Relaxed structures: NbW2Mo2

Biaxial strain was applied to NbW2Mo2 in the (001) plane. Positive strain is tensile. Indices refer to the conventional cell of the ordered crystal (Cm). The atoms and the rest of the lattice relaxed, so that the only stress is the imposed one.

NbW2Mo2 (Cm), relaxed in r2SCAN (VASP):
{"group": "Cm", "cell": {"a": 13.123, "b": 4.508, "c": 2.762, "beta": 98.02}, "sites": [["Mo", "2a", 0.0992, 0.5, 0.4024], ["Mo", "2a", 0.4016, 0, 0.5999], ["Nb", "2a", 0.3001, 0.5, 0.2064], ["W", "2a", 0.0011, 0, 0.9964], ["W", "2a", 0.198, 0, 0.795]]}

NbW2Mo2 (Cm), +1.2% biaxial strain in the (001) plane, relaxed in r2SCAN (VASP):
{"group": "Cm", "cell": {"a": 13.28, "b": 4.562, "c": 2.73, "beta": 98.09}, "sites": [["Mo", "2a", 0.0992, 0.5, 0.4027], ["Mo", "2a", 0.4016, 0, 0.5996], ["Nb", "2a", 0.3001, 0.5, 0.2067], ["W", "2a", 0.0012, 0, 0.9962], ["W", "2a", 0.1979, 0, 0.7948]]}

NbW2Mo2 (Cm), +1.2% biaxial strain in the (001) plane, relaxed in PBE (VASP):
{"group": "Cm", "cell": {"a": 13.326, "b": 4.576, "c": 2.74, "beta": 98.12}, "sites": [["Mo", "2a", 0.0992, 0.5, 0.4025], ["Mo", "2a", 0.4015, 0, 0.5996], ["Nb", "2a", 0.3002, 0.5, 0.2063], ["W", "2a", 0.0011, 0, 0.9964], ["W", "2a", 0.198, 0, 0.7953]]}

NbW2Mo2 (Cm), +2.4% biaxial strain in the (001) plane, relaxed in r2SCAN (VASP):
{"group": "Cm", "cell": {"a": 13.438, "b": 4.616, "c": 2.704, "beta": 98.19}, "sites": [["Mo", "2a", 0.0992, 0.5, 0.4031], ["Mo", "2a", 0.4016, 0, 0.5996], ["Nb", "2a", 0.3002, 0.5, 0.2071], ["W", "2a", 0.0013, 0, 0.9958], ["W", "2a", 0.1978, 0, 0.7944]]}

NbW2Mo2 (Cm), +2.4% biaxial strain in the (001) plane, relaxed in PBE (VASP):
{"group": "Cm", "cell": {"a": 13.484, "b": 4.63, "c": 2.714, "beta": 98.24}, "sites": [["Mo", "2a", 0.0992, 0.5, 0.4028], ["Mo", "2a", 0.4015, 0, 0.5996], ["Nb", "2a", 0.3002, 0.5, 0.2066], ["W", "2a", 0.0012, 0, 0.996], ["W", "2a", 0.1979, 0, 0.7949]]}

NbW2Mo2 (Cm), +3.6% biaxial strain in the (001) plane, relaxed in r2SCAN (VASP):
{"group": "Cm", "cell": {"a": 13.595, "b": 4.67, "c": 2.682, "beta": 98.36}, "sites": [["Mo", "2a", 0.0991, 0.5, 0.4034], ["Mo", "2a", 0.4017, 0, 0.5996], ["Nb", "2a", 0.3002, 0.5, 0.2075], ["W", "2a", 0.0014, 0, 0.9954], ["W", "2a", 0.1976, 0, 0.794]]}

NbW2Mo2 (Cm), +3.6% biaxial strain in the (001) plane, relaxed in PBE (VASP):
{"group": "Cm", "cell": {"a": 13.642, "b": 4.685, "c": 2.692, "beta": 98.41}, "sites": [["Mo", "2a", 0.0992, 0.5, 0.4033], ["Mo", "2a", 0.4015, 0, 0.5997], ["Nb", "2a", 0.3002, 0.5, 0.207], ["W", "2a", 0.0013, 0, 0.9956], ["W", "2a", 0.1978, 0, 0.7944]]}

NbW2Mo2 (Cm), +3.6% biaxial strain in the (001) plane, other dimensions held, relaxed in r2SCAN (VASP):
{"group": "Cm", "cell": {"a": 13.595, "b": 4.67, "c": 2.764, "beta": 98.3}, "sites": [["Mo", "2a", 0.0991, 0.5, 0.4034], ["Mo", "2a", 0.4019, 0, 0.6006], ["Nb", "2a", 0.3002, 0.5, 0.2069], ["W", "2a", 0.0015, 0, 0.9951], ["W", "2a", 0.1973, 0, 0.7939]]}

NbW2Mo2 (Cm), +3.6% biaxial strain in the (001) plane, other dimensions held, relaxed in PBE (VASP):
{"group": "Cm", "cell": {"a": 13.642, "b": 4.685, "c": 2.771, "beta": 98.3}, "sites": [["Mo", "2a", 0.0991, 0.5, 0.4032], ["Mo", "2a", 0.4018, 0, 0.6005], ["Nb", "2a", 0.3002, 0.5, 0.2064], ["W", "2a", 0.0014, 0, 0.9954], ["W", "2a", 0.1975, 0, 0.7944]]}
